Relaxed structures: Y2MnS4

A uniaxial stress strained Y2MnS4 along [001]. Positive strain is tensile. Indices refer to the conventional cell of the ordered crystal (Fd-3m). The atoms and the rest of the lattice relaxed, so that the only stress is the imposed one.

Y2MnS4 (Fd-3m), spin-polarized, relaxed in LDA (GPAW):
{"group": "Fd-3m", "origin": 2, "cell": {"a": 10.796}, "sites": [["Mn", "8b", 0.125, 0.125, 0.625], ["S", "32e", 0.0013, 0.0013, 0.2487], ["Y", "16c", 0, 0, 0]]}

Y2MnS4 (Fd-3m), spin-polarized, relaxed in mBEEF (VASP):
{"group": "Fd-3m", "origin": 2, "cell": {"a": 11.137}, "sites": [["Mn", "8a", 0.125, 0.125, 0.125], ["S", "32e", 0.0037, 0.0037, 0.7463], ["Y", "16d", 0, 0, 0.5]]}

Y2MnS4 (Fd-3m), +1% uniaxial strain along [001], spin-polarized, relaxed in PBEsol (VASP):
{"group": "I4_1/amd", "origin": 2, "cell": {"a": 7.698, "c": 11.036}, "sites": [["Mn", "4b", 0, 0.25, 0.375], ["S", "16h", 0, 0.0024, 0.7539], ["Y", "8c", 0, 0, 0]]}

Y2MnS4 (Fd-3m), +2% uniaxial strain along [001], spin-polarized, relaxed in PBEsol (VASP):
{"group": "I4_1/amd", "origin": 2, "cell": {"a": 7.67, "c": 11.146}, "sites": [["Mn", "4b", 0, 0.25, 0.375], ["S", "16h", 0, 0.0008, 0.7556], ["Y", "8c", 0, 0, 0]]}

Y2MnS4 (Fd-3m), +3% uniaxial strain along [001], spin-polarized, relaxed in PBEsol (VASP):
{"group": "I4_1/amd", "origin": 2, "cell": {"a": 7.642, "c": 11.255}, "sites": [["Mn", "4b", 0, 0.25, 0.375], ["S", "16h", 0, 0.0008, 0.2427], ["Y", "8c", 0, 0, 0]]}

Y2MnS4 (Fd-3m), +3% uniaxial strain along [001], spin-polarized, relaxed in LDA (GPAW):
{"group": "I4_1/amd", "origin": 2, "cell": {"a": 7.55, "c": 11.121}, "sites": [["Mn", "4b", 0, 0.25, 0.375], ["S", "16h", 0, 0.0025, 0.2434], ["Y", "8c", 0, 0, 0]]}

Y2MnS4 (Fd-3m), +3% uniaxial strain along [001], spin-polarized, relaxed in mBEEF (VASP):
{"group": "I4_1/amd", "origin": 2, "cell": {"a": 7.793, "c": 11.471}, "sites": [["Mn", "4b", 0, 0.25, 0.375], ["S", "16h", 0, 0.0033, 0.7582], ["Y", "8c", 0, 0, 0]]}

Y2MnS4 (Fd-3m), +3% uniaxial strain along [001], other dimensions held, spin-polarized, relaxed in PBEsol (VASP):
{"group": "I4_1/amd", "origin": 2, "cell": {"a": 7.727, "c": 11.255}, "sites": [["Mn", "4b", 0, 0.25, 0.375], ["S", "16h", 0, 0.0017, 0.7562], ["Y", "8c", 0, 0, 0]]}
